Relaxed structures: SrCaPCl

In SrCaPCl, every Ca atom was replaced by Mg or Ba. Each began in the structure of SrCaPCl, and the atoms and the lattice relaxed within its symmetry.

SrCaPCl (P3m1), relaxed in PBEsol (VASP):
{"group": "P3m1", "cell": {"a": 4.356, "c": 7.372}, "sites": [["Ca", "1c", "2/3", "1/3", 0.3928], ["Cl", "1c", "2/3", "1/3", 0.7656], ["P", "1a", 0, 0, 0.2259], ["Sr", "1b", "1/3", "2/3", 0.998]]}

SrCaPCl (P3m1), relaxed in LDA (Quantum ESPRESSO):
{"group": "P3m1", "cell": {"a": 4.298, "c": 7.245}, "sites": [["Ca", "1c", "2/3", "1/3", 0.3938], ["Cl", "1c", "2/3", "1/3", 0.7668], ["P", "1a", 0, 0, 0.2259], ["Sr", "1b", "1/3", "2/3", 0.9958]]}

SrCaPCl (P3m1), relaxed in MS2 (GPAW):
{"group": "P3m1", "cell": {"a": 4.404, "c": 7.422}, "sites": [["Ca", "1c", "2/3", "1/3", 0.3916], ["Cl", "1c", "2/3", "1/3", 0.7647], ["P", "1a", 0, 0, 0.2266], ["Sr", "1b", "1/3", "2/3", 0.9995]]}

SrMgPCl (P3m1), relaxed in PBEsol (VASP):
{"group": "P3m1", "cell": {"a": 4.213, "c": 6.83}, "sites": [["Cl", "1c", "2/3", "1/3", 0.7471], ["Mg", "1c", "2/3", "1/3", 0.3814], ["P", "1a", 0, 0, 0.2543], ["Sr", "1b", "1/3", "2/3", 0.9995]]}

SrMgPCl (P3m1), relaxed in LDA (Quantum ESPRESSO):
{"group": "P3m1", "cell": {"a": 4.165, "c": 6.724}, "sites": [["Cl", "1c", "2/3", "1/3", 0.7484], ["Mg", "1c", "2/3", "1/3", 0.3817], ["P", "1a", 0, 0, 0.2539], ["Sr", "1b", "1/3", "2/3", 0.9983]]}

SrMgPCl (P3m1), relaxed in MS2 (GPAW):
{"group": "P3m1", "cell": {"a": 4.232, "c": 6.872}, "sites": [["Cl", "1c", "2/3", "1/3", 0.745], ["Mg", "1c", "2/3", "1/3", 0.3806], ["P", "1a", 0, 0, 0.257], ["Sr", "1b", "1/3", "2/3", 0.9997]]}

SrBaPCl (P3m1), unstable to distortion according to a learned potential, relaxed in PBEsol (VASP):
{"group": "P3m1", "cell": {"a": 4.501, "c": 8.001}, "sites": [["Ba", "1c", "2/3", "1/3", 0.3984], ["Cl", "1c", "2/3", "1/3", 0.7884], ["P", "1a", 0, 0, 0.2003], ["Sr", "1b", "1/3", "2/3", 0.9952]]}

SrBaPCl (P3m1), unstable to distortion according to a learned potential, relaxed in LDA (Quantum ESPRESSO):
{"group": "P3m1", "cell": {"a": 4.441, "c": 7.895}, "sites": [["Ba", "1c", "2/3", "1/3", 0.4005], ["Cl", "1c", "2/3", "1/3", 0.7914], ["P", "1a", 0, 0, 0.1981], ["Sr", "1b", "1/3", "2/3", 0.9923]]}

SrBaPCl (P3m1), unstable to distortion according to a learned potential, relaxed in MS2 (GPAW):
{"group": "P3m1", "cell": {"a": 4.561, "c": 8.075}, "sites": [["Ba", "1c", "2/3", "1/3", 0.3971], ["Cl", "1c", "2/3", "1/3", 0.7881], ["P", "1a", 0, 0, 0.1999], ["Sr", "1b", "1/3", "2/3", 0.9972]]}
